Relaxed structures from a DFT study of Mn on Zr's site in ZrO2 (P21/c)

They can include metastable forms and reference structures, such as a clean host or a free molecule. Learned potentials proposed many of the starting structures, and made any amorphous part.

A periodic cell (MnO96Zr47, charge +1, atomic moments summing to 2 μB), relaxed in r2SCAN:
144
Lattice="-4.2916 10.4506 -5.2504 -4.2916 -10.4506 -5.2504 -6.8758 0 10.5295" pbc="T T T"
Mn -7.606 0.067 -8.683
O -9.156 1.246 -8.087
O -8.668 -1.3 -7.742
O -6.918 -4.337 -7.052
O -6.944 0.817 -7.092
Zr -10.338 -0.209 -6.772
Zr -8.112 2.397 -6.37
Zr -8.091 -2.834 -6.314
O -6.377 3.468 -6.066
O -6.371 -1.728 -6.022
O -4.658 -8.98 -5.544
O -4.535 -3.942 -5.352
O -9.679 1.289 -5.39
O -4.538 1.269 -5.36
O -4.523 6.544 -5.354
O -9.201 -1.259 -5.125
O -7.34 1.718 -4.462
O -7.348 -3.488 -4.409
O -7.331 6.979 -4.417
Zr -5.608 -7.624 -4.13
Zr -10.774 -2.39 -4.132
Zr -5.619 -2.392 -4.116
Zr -5.63 2.838 -4.136
Zr -5.584 8.118 -4.135
Zr -8.541 -5.009 -3.7
Zr -3.398 -5.005 -3.716
Zr -8.533 0.222 -3.717
Zr -3.383 0.225 -3.711
Zr -8.535 5.463 -3.708
Zr -3.396 5.457 -3.71
O -6.818 -6.105 -3.411
O -11.968 -0.884 -3.411
O -6.807 -0.871 -3.413
O -6.813 4.353 -3.428
O -10.12 -3.877 -2.713
O -4.954 -3.885 -2.716
O -10.109 1.345 -2.735
O -4.958 1.352 -2.726
O -4.957 6.613 -2.714
O -4.505 -6.592 -2.492
O -9.632 -1.338 -2.492
O -4.471 -1.34 -2.486
O -9.646 3.887 -2.474
O -4.485 3.899 -2.494
O -2.627 -4.352 -1.795
O -7.792 -4.344 -1.781
O -12.925 0.904 -1.818
O -7.785 0.886 -1.796
O -2.622 0.897 -1.812
O -7.787 6.107 -1.792
Zr -6.065 -5.436 -1.5
Zr -11.213 -0.213 -1.508
Zr -6.055 -0.215 -1.5
Zr -6.06 5.017 -1.504
Zr -8.974 -2.822 -1.076
Zr -3.802 -2.826 -1.069
Zr -8.976 2.393 -1.084
Zr -3.823 2.404 -1.082
Zr -8.974 7.622 -1.081
O -7.254 -6.941 -0.778
O -12.399 -1.717 -0.768
O -7.242 -1.733 -0.788
O -2.047 -1.734 -0.799
O -7.257 3.499 -0.792
O -2.11 3.526 -0.782
O -7.238 8.724 -0.798
O -10.564 -3.939 -0.081
O -5.383 -3.946 -0.091
O -10.583 1.277 -0.087
O -5.395 1.278 -0.097
O -10.548 6.484 -0.088
O -5.387 6.496 -0.091
O -10.074 -6.48 0.133
O -4.905 -6.49 0.131
O -10.071 -1.26 0.142
O -4.905 -1.262 0.138
O -4.923 3.96 0.136
O -10.104 3.944 0.168
O -8.21 -8.723 0.816
O -8.218 -3.49 0.846
O -8.236 1.744 0.837
O -3.053 1.73 0.821
O -8.219 6.97 0.835
O -13.373 -3.476 0.852
O -13.699 1.466 0.862
Zr -6.485 -7.613 1.117
Zr -11.651 -2.393 1.124
Zr -6.486 -2.391 1.127
Zr -6.495 2.838 1.122
Zr -11.637 2.841 1.158
Zr -9.406 -5 1.549
Zr -9.411 0.22 1.539
Zr -4.248 0.227 1.542
Zr -9.403 5.462 1.552
O -7.685 -0.87 1.834
O -7.684 4.359 1.838
O -7.698 -6.132 1.871
O -12.908 -0.89 1.885
O -2.518 -0.89 1.854
O -12.871 4.282 1.877
O -10.974 -3.878 2.542
O -5.838 -3.886 2.541
O -11.028 1.337 2.528
O -5.823 1.345 2.525
O -10.988 6.563 2.543
O -10.512 -6.573 2.76
O -10.537 -1.341 2.764
O -5.353 -1.338 2.767
O -10.512 3.876 2.76
O -5.356 3.887 2.761
O -10.5 9.106 2.796
O -3.466 0.906 3.44
O -8.662 -4.372 3.484
O -8.681 0.871 3.462
O -8.658 6.129 3.469
Zr -6.93 -0.217 3.749
Zr -6.922 5.022 3.748
Zr -6.936 -5.458 3.767
Zr -12.071 -5.434 3.769
Zr -12.042 -0.237 3.79
Zr -12.072 5.019 3.773
Zr -9.855 -8.066 4.118
Zr -9.834 -2.838 4.184
Zr -9.841 2.399 4.18
Zr -4.682 2.4 4.162
Zr -9.825 7.643 4.192
O -8.113 -1.741 4.465
O -8.118 3.5 4.456
O -8.147 -7 4.551
O -6.256 1.274 5.139
O -10.924 -6.463 5.404
O -10.91 -1.271 5.411
O -5.786 -1.271 5.394
O -10.941 3.979 5.398
O -10.923 9.405 5.507
O -9.071 -3.51 6.097
O -9.086 1.745 6.085
Zr -7.352 -2.395 6.389
Zr -7.361 2.843 6.364
Zr -5.102 0.217 6.778
O -8.535 -0.88 7.104
O -8.545 4.356 7.098
O -6.676 1.337 7.74
Zr -7.769 -0.208 9.018

A periodic cell (MnO96Zr47, charge -1, atomic moments summing to 3.9 μB), relaxed in r2SCAN:
144
Lattice="-4.2916 10.4506 -5.2504 -4.2916 -10.4506 -5.2504 -6.8758 0 10.5295" pbc="T T T"
Mn -7.566 0.149 -8.745
O -9.145 1.255 -8.059
O -8.794 -1.406 -7.717
O -6.921 -4.355 -7.062
O -6.897 0.85 -7.025
Zr -10.322 -0.236 -6.788
Zr -8.099 2.376 -6.379
Zr -8.109 -2.846 -6.345
O -6.367 -1.754 -6.063
O -6.37 3.472 -6.079
O -4.649 -9.058 -5.511
O -4.533 -3.95 -5.368
O -9.677 1.272 -5.391
O -4.525 1.267 -5.364
O -4.528 6.505 -5.366
O -9.202 -1.269 -5.114
O -7.353 -3.488 -4.411
O -7.357 1.738 -4.436
O -7.344 6.971 -4.426
Zr -5.575 -7.677 -4.173
Zr -10.774 -2.402 -4.136
Zr -5.621 -2.398 -4.143
Zr -5.626 2.828 -4.15
Zr -5.581 8.098 -4.144
Zr -8.52 -5.026 -3.712
Zr -3.389 -5.007 -3.731
Zr -8.538 0.219 -3.724
Zr -3.379 0.22 -3.718
Zr -3.39 5.444 -3.726
Zr -8.531 5.456 -3.728
O -6.798 -6.116 -3.436
O -11.955 -0.883 -3.426
O -6.806 -0.87 -3.438
O -6.809 4.348 -3.44
O -10.111 -3.886 -2.722
O -4.958 -3.889 -2.736
O -10.111 1.343 -2.741
O -4.975 1.343 -2.741
O -4.964 6.548 -2.741
O -4.48 -6.602 -2.518
O -9.629 -1.349 -2.493
O -4.482 -1.349 -2.505
O -9.632 3.88 -2.503
O -4.482 3.875 -2.509
O -7.786 -4.364 -1.789
O -2.638 -4.359 -1.8
O -12.924 0.865 -1.807
O -7.791 0.87 -1.797
O -2.656 0.864 -1.808
O -7.787 6.094 -1.799
Zr -6.048 -5.454 -1.53
Zr -11.206 -0.222 -1.508
Zr -6.054 -0.219 -1.517
Zr -6.051 5.007 -1.52
Zr -8.973 -2.838 -1.085
Zr -3.801 -2.828 -1.085
Zr -8.979 2.399 -1.087
Zr -3.814 2.394 -1.095
Zr -8.968 7.616 -1.086
O -7.237 -6.963 -0.807
O -12.382 -1.746 -0.794
O -7.24 -1.746 -0.808
O -2.08 -1.728 -0.81
O -7.242 3.483 -0.808
O -2.116 3.515 -0.809
O -7.238 8.71 -0.802
O -10.556 -3.953 -0.088
O -5.39 -3.957 -0.108
O -10.545 1.264 -0.102
O -5.397 1.269 -0.107
O -10.549 6.493 -0.095
O -5.389 6.486 -0.103
O -10.062 -6.491 0.129
O -4.903 -6.495 0.112
O -10.063 -1.271 0.137
O -4.915 -1.268 0.124
O -10.069 3.951 0.133
O -4.919 3.953 0.124
O -8.206 -8.715 0.817
O -8.221 -3.488 0.837
O -13.413 1.747 0.843
O -8.218 1.739 0.832
O -3.065 1.738 0.823
O -8.219 6.958 0.832
O -13.378 -3.472 0.854
Zr -6.479 -7.615 1.104
Zr -11.658 -2.383 1.123
Zr -6.484 -2.399 1.114
Zr -11.707 2.797 1.115
Zr -6.489 2.834 1.114
Zr -9.408 -5.014 1.549
Zr -9.405 0.222 1.538
Zr -4.245 0.22 1.53
Zr -9.418 5.438 1.546
O -7.667 -6.101 1.823
O -7.671 -0.874 1.821
O -2.528 -0.882 1.821
O -12.855 -0.843 1.839
O -12.82 4.372 1.833
O -7.677 4.355 1.825
O -10.977 -3.878 2.532
O -5.821 -3.881 2.524
O -10.973 1.336 2.533
O -5.821 1.341 2.519
O -10.985 6.579 2.538
O -10.5 -6.58 2.764
O -10.508 -1.349 2.755
O -5.344 -1.345 2.755
O -10.503 3.88 2.769
O -5.347 3.878 2.752
O -10.487 9.112 2.766
O -3.474 0.885 3.436
O -8.651 -4.359 3.467
O -8.649 0.87 3.461
O -8.662 6.103 3.471
Zr -6.917 -0.221 3.741
Zr -6.927 5.014 3.742
Zr -12.067 -5.454 3.757
Zr -6.915 -5.457 3.752
Zr -12.049 -0.227 3.766
Zr -12.067 5.01 3.754
Zr -9.84 -8.102 4.202
Zr -9.834 -2.838 4.172
Zr -9.834 2.397 4.168
Zr -4.672 2.391 4.153
Zr -9.847 7.653 4.188
O -8.098 3.481 4.449
O -8.105 -6.967 4.453
O -8.104 -1.741 4.452
O -6.245 1.269 5.136
O -10.925 -6.472 5.39
O -10.916 -1.27 5.396
O -5.775 -1.271 5.382
O -10.928 3.959 5.394
O -10.926 9.246 5.418
O -9.083 -3.48 6.094
O -9.077 1.746 6.093
Zr -7.352 -2.384 6.383
Zr -7.338 2.83 6.376
Zr -5.101 0.218 6.783
O -8.528 -0.868 7.088
O -8.531 4.352 7.079
O -6.664 1.328 7.742
Zr -7.756 -0.189 9.037

A periodic cell (MnO96Zr47, charge -2, atomic moments summing to 4.8 μB), relaxed in r2SCAN:
144
Lattice="-4.2916 10.4506 -5.2504 -4.2916 -10.4506 -5.2504 -6.8758 0 10.5295" pbc="T T T"
Mn -7.628 0.163 -8.962
O -8.823 -1.412 -7.736
O -6.922 -4.363 -7.063
O -6.911 0.872 -6.972
Zr -10.307 -0.213 -6.796
Zr -8.114 -2.84 -6.364
Zr -8.104 2.352 -6.374
O -6.376 -1.768 -6.065
O -6.373 3.485 -6.068
O -4.618 -9.116 -5.452
O -4.531 -3.959 -5.367
O -4.519 1.269 -5.363
O -4.534 6.476 -5.371
O -9.687 1.256 -5.334
O -9.194 -1.274 -5.122
O -7.358 -3.492 -4.417
O -7.372 1.758 -4.397
O -7.352 6.967 -4.43
Zr -5.624 -2.398 -4.153
Zr -5.625 2.821 -4.156
Zr -5.593 8.085 -4.155
Zr -5.577 -7.68 -4.14
Zr -10.771 -2.399 -4.148
Zr -8.519 -5.026 -3.719
Zr -3.387 -5.011 -3.731
Zr -8.543 0.219 -3.718
Zr -3.387 0.213 -3.731
Zr -8.529 5.446 -3.73
Zr -3.385 5.441 -3.733
O -6.795 -6.118 -3.436
O -11.947 -0.877 -3.433
O -6.808 -0.872 -3.441
O -6.803 4.352 -3.441
O -4.964 6.538 -2.752
O -5.039 -9.083 -2.681
O -10.107 -3.891 -2.735
O -4.963 -3.886 -2.74
O -10.116 1.342 -2.719
O -4.973 1.334 -2.742
O -4.452 -6.568 -2.515
O -9.63 -1.355 -2.498
O -4.485 -1.351 -2.511
O -9.626 3.875 -2.503
O -4.48 3.864 -2.511
O -7.782 -4.37 -1.795
O -2.633 -4.353 -1.807
O -12.93 0.854 -1.798
O -7.796 0.856 -1.785
O -2.649 0.859 -1.812
O -7.786 6.086 -1.798
Zr -6.04 -5.463 -1.53
Zr -11.208 -0.232 -1.502
Zr -6.053 -0.224 -1.521
Zr -6.047 5.001 -1.526
Zr -8.971 -2.848 -1.091
Zr -3.811 -2.834 -1.095
Zr -8.977 2.391 -1.082
Zr -3.807 2.384 -1.097
Zr -8.956 7.618 -1.088
O -7.233 -6.977 -0.811
O -12.375 -1.765 -0.812
O -7.236 -1.756 -0.815
O -2.117 -1.721 -0.818
O -7.236 3.474 -0.814
O -2.103 3.495 -0.817
O -7.233 8.703 -0.808
O -10.527 -3.981 -0.104
O -5.395 -3.962 -0.112
O -10.542 1.256 -0.097
O -5.4 1.263 -0.112
O -10.541 6.491 -0.097
O -5.39 6.485 -0.114
O -10.058 -6.507 0.134
O -4.913 -6.493 0.119
O -10.05 -1.278 0.128
O -4.92 -1.271 0.12
O -10.057 3.952 0.128
O -4.914 3.952 0.119
O -8.212 -8.709 0.831
O -13.371 -3.494 0.838
O -8.217 -3.489 0.835
O -8.217 1.737 0.834
O -3.078 1.745 0.829
O -13.385 1.793 0.827
O -8.215 6.957 0.833
Zr -6.474 -7.623 1.11
Zr -11.643 -2.38 1.138
Zr -6.483 -2.402 1.111
Zr -11.689 2.803 1.11
Zr -6.484 2.827 1.109
Zr -9.404 -5.019 1.547
Zr -9.408 0.211 1.546
Zr -4.244 0.216 1.53
Zr -9.41 5.433 1.546
O -7.658 -6.094 1.813
O -12.738 -0.896 1.849
O -7.657 -0.869 1.812
O -2.533 -0.877 1.806
O -7.668 4.349 1.816
O -12.806 4.382 1.821
O -10.973 -3.888 2.535
O -5.814 -3.885 2.519
O -10.962 1.342 2.535
O -5.827 1.341 2.517
O -10.975 6.576 2.533
O -5.342 -1.353 2.749
O -10.479 9.107 2.742
O -10.492 -6.581 2.765
O -10.431 -1.354 2.771
O -10.494 3.88 2.769
O -5.34 3.871 2.751
O -8.641 -4.356 3.462
O -3.513 0.848 3.459
O -8.635 0.87 3.462
O -8.652 6.083 3.463
Zr -6.909 -5.451 3.745
Zr -12.102 -0.224 3.725
Zr -6.91 -0.225 3.738
Zr -6.92 5.002 3.741
Zr -12.067 -5.461 3.758
Zr -12.069 4.997 3.753
Zr -9.832 -8.094 4.207
Zr -9.833 -2.832 4.171
Zr -9.836 2.386 4.169
Zr -4.67 2.383 4.156
Zr -9.846 7.636 4.182
O -8.087 -6.967 4.429
O -8.087 -1.747 4.449
O -8.092 3.473 4.451
O -6.244 1.262 5.144
O -10.955 9.147 5.335
O -10.923 -6.484 5.389
O -10.928 -1.274 5.391
O -5.763 -1.272 5.375
O -10.915 3.949 5.393
O -9.079 -3.477 6.095
O -9.069 1.734 6.092
Zr -7.344 -2.389 6.374
Zr -7.337 2.824 6.379
Zr -5.1 0.213 6.786
O -8.527 -0.873 7.079
O -8.526 4.343 7.08
O -6.668 1.327 7.759
Zr -7.758 -0.212 9.023

A periodic cell (MnO96Zr47, atomic moments summing to 2.9 μB), relaxed in r2SCAN:
144
Lattice="-4.2916 10.4506 -5.2504 -4.2916 -10.4506 -5.2504 -6.8758 0 10.5295" pbc="T T T"
Mn -7.552 0.132 -8.716
O -9.133 1.265 -8.075
O -8.654 -1.285 -7.763
O -6.915 -4.331 -7.066
O -6.925 0.821 -7.094
Zr -10.326 -0.216 -6.784
Zr -8.116 2.399 -6.379
Zr -8.088 -2.827 -6.335
O -6.373 3.461 -6.082
O -6.36 -1.734 -6.043
O -4.701 -9.012 -5.547
O -4.535 -3.951 -5.36
O -9.68 1.284 -5.395
O -4.535 1.267 -5.366
O -4.522 6.536 -5.36
O -9.198 -1.261 -5.135
O -7.343 1.716 -4.47
O -7.347 -3.486 -4.42
O -7.33 6.985 -4.419
Zr -5.594 -7.661 -4.17
Zr -5.562 8.131 -4.151
Zr -10.775 -2.4 -4.141
Zr -5.616 -2.397 -4.128
Zr -5.63 2.836 -4.145
Zr -8.527 -5.018 -3.712
Zr -3.399 -5.007 -3.721
Zr -8.534 0.22 -3.722
Zr -3.384 0.224 -3.714
Zr -8.532 5.467 -3.718
Zr -3.393 5.459 -3.716
O -6.81 -6.111 -3.423
O -11.959 -0.887 -3.422
O -6.808 -0.874 -3.426
O -6.814 4.353 -3.438
O -10.117 -3.884 -2.721
O -4.956 -3.884 -2.723
O -10.112 1.342 -2.74
O -4.979 1.355 -2.739
O -4.957 6.621 -2.724
O -4.498 -6.591 -2.505
O -9.628 -1.346 -2.5
O -4.479 -1.343 -2.495
O -9.643 3.882 -2.484
O -4.488 3.901 -2.503
O -2.632 -4.357 -1.794
O -7.788 -4.349 -1.791
O -12.937 0.868 -1.802
O -7.79 0.881 -1.802
O -2.665 0.877 -1.816
O -7.786 6.102 -1.799
Zr -6.059 -5.444 -1.519
Zr -11.21 -0.219 -1.51
Zr -6.057 -0.216 -1.509
Zr -6.057 5.017 -1.511
Zr -8.974 -2.831 -1.082
Zr -3.792 -2.822 -1.072
Zr -8.982 2.396 -1.08
Zr -3.824 2.404 -1.091
Zr -8.975 7.613 -1.082
O -7.25 -6.945 -0.785
O -12.381 -1.742 -0.787
O -7.242 -1.74 -0.795
O -2.046 -1.727 -0.805
O -7.255 3.497 -0.799
O -2.143 3.547 -0.795
O -7.232 8.714 -0.81
O -10.562 -3.948 -0.085
O -5.381 -3.95 -0.099
O -10.562 1.261 -0.092
O -5.402 1.273 -0.103
O -10.55 6.476 -0.091
O -5.381 6.495 -0.102
O -10.069 -6.488 0.134
O -4.902 -6.493 0.121
O -10.064 -1.27 0.14
O -4.907 -1.264 0.133
O -4.93 3.958 0.13
O -10.109 3.928 0.157
O -8.206 -8.723 0.816
O -8.219 -3.498 0.843
O -8.223 1.736 0.832
O -3.071 1.737 0.82
O -8.22 6.956 0.831
O -13.375 -3.469 0.851
O -13.509 1.567 0.912
Zr -6.484 -7.614 1.113
Zr -11.65 -2.399 1.119
Zr -6.484 -2.4 1.122
Zr -11.719 2.776 1.148
Zr -6.493 2.836 1.118
Zr -9.402 0.218 1.537
Zr -4.246 0.223 1.535
Zr -9.423 5.436 1.545
Zr -9.408 -5.016 1.555
O -7.676 -0.878 1.83
O -2.505 -0.877 1.838
O -7.688 4.351 1.833
O -7.69 -6.13 1.862
O -12.877 -0.864 1.861
O -12.856 4.32 1.859
O -10.973 -3.885 2.535
O -5.835 -3.888 2.536
O -10.99 1.321 2.538
O -5.817 1.34 2.522
O -10.989 6.565 2.538
O -10.517 -6.592 2.77
O -10.522 -1.354 2.759
O -5.345 -1.345 2.762
O -10.522 3.864 2.764
O -5.354 3.882 2.757
O -10.498 9.105 2.781
O -3.461 0.9 3.436
O -8.662 -4.382 3.485
O -8.659 0.868 3.463
O -8.667 6.113 3.468
Zr -6.922 -0.223 3.747
Zr -6.928 5.017 3.743
Zr -12.075 -5.451 3.763
Zr -6.939 -5.483 3.777
Zr -12.024 -0.24 3.781
Zr -12.067 5.015 3.762
Zr -9.889 -8.118 4.186
Zr -9.832 -2.848 4.182
Zr -9.835 2.398 4.173
Zr -4.677 2.396 4.158
Zr -9.832 7.651 4.184
O -8.154 -7.01 4.525
O -8.105 -1.75 4.457
O -8.108 3.489 4.452
O -6.249 1.269 5.135
O -10.933 -6.472 5.401
O -10.908 -1.275 5.403
O -5.781 -1.277 5.389
O -10.939 3.975 5.396
O -10.895 9.363 5.469
O -9.079 -3.497 6.1
O -9.087 1.75 6.091
Zr -7.356 -2.388 6.391
Zr -7.35 2.834 6.372
Zr -5.1 0.214 6.78
O -8.533 -0.868 7.088
O -8.541 4.358 7.083
O -6.666 1.322 7.731
Zr -7.766 -0.168 9.028

A periodic cell (MnO96Zr47, charge +2, atomic moments summing to 1.2 μB), relaxed in r2SCAN:
144
Lattice="-4.2916 10.4506 -5.2504 -4.2916 -10.4506 -5.2504 -6.8758 0 10.5295" pbc="T T T"
Mn -7.587 0.061 -8.711
O -9.166 1.236 -8.097
O -8.67 -1.294 -7.75
O -6.94 0.819 -7.103
O -6.924 -4.36 -7.032
Zr -10.335 -0.207 -6.776
Zr -8.105 2.394 -6.369
Zr -8.099 -2.832 -6.313
O -6.378 3.469 -6.059
O -6.366 -1.738 -6.045
O -4.725 -8.973 -5.576
O -4.533 -3.95 -5.353
O -9.677 1.287 -5.399
O -4.538 1.265 -5.358
O -4.511 6.547 -5.35
O -9.201 -1.265 -5.131
O -7.339 1.708 -4.465
O -7.349 -3.484 -4.411
O -7.334 6.979 -4.413
Zr -5.622 -7.627 -4.116
Zr -10.775 -2.39 -4.13
Zr -5.613 -2.404 -4.118
Zr -5.636 2.839 -4.136
Zr -5.59 8.115 -4.13
Zr -8.546 -5.011 -3.704
Zr -3.392 -5.017 -3.718
Zr -8.531 0.212 -3.721
Zr -3.389 0.221 -3.712
Zr -8.536 5.458 -3.709
Zr -3.402 5.451 -3.702
O -6.816 -6.099 -3.422
O -11.978 -0.892 -3.396
O -6.802 -0.878 -3.423
O -6.815 4.349 -3.422
O -10.12 -3.881 -2.708
O -4.949 -3.893 -2.719
O -10.106 1.337 -2.738
O -4.963 1.353 -2.724
O -4.957 6.618 -2.708
O -4.508 -6.602 -2.491
O -9.633 -1.341 -2.496
O -4.47 -1.348 -2.491
O -9.646 3.881 -2.474
O -4.482 3.9 -2.495
O -2.625 -4.361 -1.796
O -7.788 -4.345 -1.79
O -12.934 0.901 -1.794
O -7.782 0.88 -1.801
O -2.642 0.875 -1.805
O -7.789 6.109 -1.792
Zr -6.061 -5.439 -1.499
Zr -11.21 -0.208 -1.508
Zr -6.05 -0.223 -1.505
Zr -6.062 5.018 -1.501
Zr -8.967 -2.821 -1.084
Zr -3.801 -2.834 -1.071
Zr -8.967 2.387 -1.092
Zr -3.841 2.398 -1.084
Zr -8.974 7.625 -1.082
O -7.258 -6.937 -0.776
O -2.029 -1.758 -0.805
O -7.241 -1.735 -0.79
O -7.256 3.497 -0.79
O -2.085 3.484 -0.801
O -7.243 8.732 -0.793
O -12.403 -1.707 -0.746
O -12.443 3.44 -0.684
O -10.569 -3.931 -0.075
O -5.382 -3.949 -0.092
O -10.584 1.28 -0.085
O -5.403 1.27 -0.097
O -10.544 6.486 -0.088
O -5.389 6.494 -0.085
O -10.074 -6.478 0.129
O -4.907 -6.495 0.133
O -10.064 -1.262 0.137
O -4.903 -1.267 0.134
O -4.921 3.954 0.13
O -10.098 3.949 0.168
O -8.206 -8.736 0.812
O -8.216 -3.498 0.84
O -8.241 1.744 0.839
O -3.075 1.742 0.829
O -8.217 6.971 0.835
O -13.379 -3.456 0.873
O -13.799 1.429 0.862
Zr -6.481 -7.62 1.115
Zr -11.623 -2.428 1.113
Zr -6.484 -2.396 1.127
Zr -6.495 2.833 1.124
Zr -11.593 2.859 1.16
Zr -9.394 -5.01 1.549
Zr -9.408 0.218 1.538
Zr -4.256 0.224 1.54
Zr -9.396 5.467 1.549
O -7.691 -0.877 1.834
O -2.523 -0.89 1.846
O -7.681 4.358 1.843
O -7.702 -6.15 1.881
O -12.966 -0.909 1.887
O -12.868 4.259 1.886
O -10.968 -3.891 2.543
O -5.84 -3.893 2.539
O -11.044 1.33 2.523
O -5.828 1.339 2.528
O -10.987 6.551 2.541
O -10.574 -1.345 2.747
O -10.51 -6.579 2.758
O -5.357 -1.341 2.765
O -10.497 3.873 2.76
O -5.352 3.883 2.756
O -10.502 9.096 2.8
O -3.46 0.911 3.432
O -8.657 -4.378 3.481
O -8.693 0.861 3.467
O -8.649 6.137 3.476
Zr -6.91 5.014 3.747
Zr -6.931 -5.459 3.765
Zr -12.065 -5.437 3.768
Zr -12.041 -0.227 3.805
Zr -6.932 -0.22 3.752
Zr -12.071 5.016 3.773
Zr -9.866 -8.055 4.113
Zr -9.833 -2.844 4.186
Zr -9.837 2.397 4.186
Zr -4.682 2.395 4.163
Zr -9.817 7.633 4.186
O -8.117 -1.745 4.462
O -8.119 3.498 4.455
O -6.259 1.277 5.139
O -10.92 -6.482 5.408
O -10.913 -1.273 5.404
O -5.793 -1.269 5.398
O -10.943 3.98 5.399
O -10.928 9.452 5.523
O -9.069 -3.521 6.092
O -9.089 1.749 6.094
Zr -7.353 -2.403 6.387
Zr -7.359 2.841 6.361
Zr -5.107 0.218 6.784
O -8.538 -0.882 7.093
O -8.54 4.369 7.089
O -6.677 1.336 7.74
Zr -7.787 -0.22 8.999

A periodic cell (MnO48Zr23, charge +3), relaxed in HSE06:
72
Lattice="6.0144 -5.2253 -5.2696 6.0144 5.2253 -5.2696 3.4302 0 10.5104" pbc="T T T"
O 8.661 0.939 -7.199
Zr 10.276 -0.338 -6.82
Zr 7.454 2.308 -6.454
O 9.018 -1.762 -5.954
O 10.911 1.297 -5.456
O 6.225 -1.2 -5.198
O 11.396 -1.265 -5.14
O 6.312 4.805 -4.616
O 8.141 1.705 -4.495
O 7.896 -3.706 -4.316
Zr 9.879 2.73 -4.242
Zr 9.944 -2.353 -4.144
Zr 6.939 0.194 -3.763
Zr 12.088 0.238 -3.806
O 8.621 -1.002 -3.417
O 5.613 -4.05 -2.855
O 5.353 1.194 -2.787
O 10.499 1.299 -2.815
O 5.771 -1.435 -2.565
O 11.024 -1.356 -2.537
O 5.705 3.68 -2.441
O 12.822 0.971 -1.96
O 7.707 0.858 -1.878
O 7.656 -4.428 -1.813
O 2.532 0.938 -1.826
Zr 9.421 -0.234 -1.569
Zr 14.489 -0.101 -1.625
Zr 4.22 -0.235 -1.548
Zr 6.483 -2.792 -1.138
Zr 6.525 2.314 -1.118
O 8.209 -1.74 -0.838
O 8.218 3.485 -0.811
O 2.968 -1.634 -0.669
O 10.09 1.27 -0.17
O 4.904 1.262 -0.119
O 5.389 -1.295 0.079
O 10.547 -1.277 0.07
O 7.27 -3.532 0.703
O 12.475 1.633 0.682
O 7.25 1.689 0.789
Zr 8.944 -2.377 1.043
Zr 8.936 2.807 1.113
Zr 6.031 0.211 1.509
Zr 11.23 0.213 1.452
Mn 1.201 0.31 1.748
O 7.773 4.342 1.812
O 12.841 -1.012 1.903
O 7.715 -0.931 1.852
O 2.422 -0.791 1.903
O 9.667 -3.877 2.375
O 4.44 1.322 2.492
O 9.694 1.317 2.451
O 4.815 -1.356 2.706
O 10.067 -1.323 2.684
O 10.068 3.894 2.89
O 6.828 0.959 3.374
Zr 8.504 -0.177 3.698
Zr 3.451 -0.233 3.845
Zr 10.72 -2.767 3.986
Zr 5.609 -2.834 4.142
Zr 5.676 2.419 4.161
O 7.248 -1.599 4.504
O 7.496 3.575 4.567
O 9.088 -3.71 4.83
O 4.125 1.269 5.098
O 9.267 1.413 5.098
O 4.503 -1.291 5.428
O 6.422 1.673 6.048
Zr 8.112 -2.401 6.266
Zr 8.048 2.759 6.43
Zr 5.212 0.185 6.809
O 6.838 -1.008 7.165

A periodic cell (MnO48Zr23, charge +2, net moment 1 μB), relaxed in HSE06:
72
Lattice="6.0144 -5.2253 -5.2696 6.0144 5.2253 -5.2696 3.4302 0 10.5104" pbc="T T T"
O 8.575 0.915 -7.128
Zr 10.246 -0.225 -6.805
Zr 7.39 2.376 -6.391
O 9.039 -1.745 -5.996
O 10.932 1.293 -5.471
O 6.25 -1.255 -5.143
O 11.377 -1.268 -5.15
O 6.19 4.254 -5
O 7.829 -3.812 -4.454
O 8.126 1.685 -4.501
Zr 9.805 2.83 -4.188
Zr 9.918 -2.364 -4.146
Zr 12.09 0.239 -3.776
Zr 6.916 0.223 -3.748
O 8.579 -1.017 -3.421
O 5.441 -3.988 -2.918
O 10.51 1.325 -2.81
O 5.366 1.376 -2.749
O 5.766 -1.362 -2.509
O 10.974 -1.354 -2.544
O 5.926 3.935 -2.492
O 7.648 -4.391 -1.915
O 7.706 0.885 -1.876
O 12.846 0.918 -1.899
O 2.505 0.924 -1.766
Zr 14.519 -0.256 -1.584
Zr 9.405 -0.243 -1.561
Zr 4.227 -0.202 -1.512
Zr 6.481 -2.829 -1.155
Zr 6.536 2.352 -1.092
O 3.038 -1.704 -0.778
O 8.186 -1.727 -0.821
O 8.208 3.506 -0.782
O 10.082 1.26 -0.166
O 4.904 1.284 -0.111
O 5.37 -1.27 0.116
O 10.527 -1.274 0.085
O 7.269 -3.545 0.707
O 7.266 1.682 0.769
O 12.396 1.718 0.769
Zr 8.945 -2.388 1.053
Zr 8.976 2.822 1.093
Zr 6.058 0.202 1.519
Zr 11.212 0.221 1.484
O 7.751 -0.926 1.847
Mn 0.918 0.008 1.839
O 7.755 4.297 1.829
O 2.517 -0.928 1.864
O 12.911 -0.942 1.877
O 9.654 -3.86 2.444
O 4.477 1.339 2.493
O 9.665 1.327 2.476
O 4.896 -1.346 2.74
O 10.102 -1.316 2.712
O 10.088 3.875 2.775
O 6.819 0.891 3.411
Zr 3.397 -0.241 3.745
Zr 8.524 -0.192 3.716
Zr 10.762 -2.754 4.034
Zr 5.621 -2.844 4.141
Zr 5.631 2.377 4.16
O 7.343 -1.71 4.476
O 7.364 3.499 4.465
O 8.995 -3.743 4.893
O 4.061 1.261 5.104
O 9.226 1.334 5.112
O 4.525 -1.273 5.393
O 6.393 1.728 6.055
Zr 8.125 2.876 6.344
Zr 8.063 -2.358 6.376
Zr 5.19 0.233 6.774
O 6.884 -0.87 7.12
